Computed properties of TaTi2CN2 (P3m1)

This crystal was modelled from TaNb2CN2 (P3m1; itself made from NbN by substitution) by replacing Nb by Ti.

PBE: plane-wave DFT (VASP), gave the structure
MACE-MPA-0: machine-learned potential, relaxed for itself

Computing times, on virtual CPUs of a shared server
Method | k-points | One run
PBE (VASP) | 15×15×5 | 5.5 min on 1 CPU
MACE-MPA-0 | n/a | under 1 s on 1 CPU
One run is the wall time to compute the 6-atom cell from scratch, at fixed geometry with those k-points, plus any analysis of its bands, orbitals and charges, which differs between methods.

The density of states is a broadened average over interpolated bands, and can be 20% or more from the value at the Fermi level itself. The formation energy's elemental references include diamond-cubic C. Bulk TaTi2CN2 was computed with parallel spins. At its relaxed geometry under PBE, the lower of two antiparallel starts ends within 15 meV per magnetic atom, so the true order is left open.

The crystal is trigonal (P3m1). Its primitive cell in JSON:
{"lattice_angstrom": [[2.965, 0.0, 0.0], [-1.4825, 2.5677, 0.0], [0.0, 0.0, 8.3138]], "species": ["C", "N", "N", "Ti", "Ti", "Ta"], "fractional": [[0.3333, 0.6667, 0.3298], [0.3333, 0.6667, 0.9958], [0.3333, 0.6667, 0.6728], [0.6667, 0.3333, 0.1648], [0.6667, 0.3333, 0.8383], [0.6667, 0.3333, 0.4985]]}

At 0 K, MACE-MPA-0 finds no imaginary vibration in a supercell of 24 atoms.

Property | Method and value
Formation energy (eV/atom) | PBE gives −0.961, MACE-MPA-0 gives −0.983
Spin moment per atom (μB) | PBE gives 0.21
Volume per atom (Å³) | PBE gives 10.55, MACE-MPA-0 gives 10.53
Bulk modulus (GPa) | MACE-MPA-0 gives 277
Density of states at E_F (states/eV per atom) | PBE gives 0.64

It has no band gap in PBE, and the states at the Fermi level are mainly Ti d and Ta d. Local-orbital LDA in the program SIESTA disagrees on the spin moment per atom, giving 0.00 μB.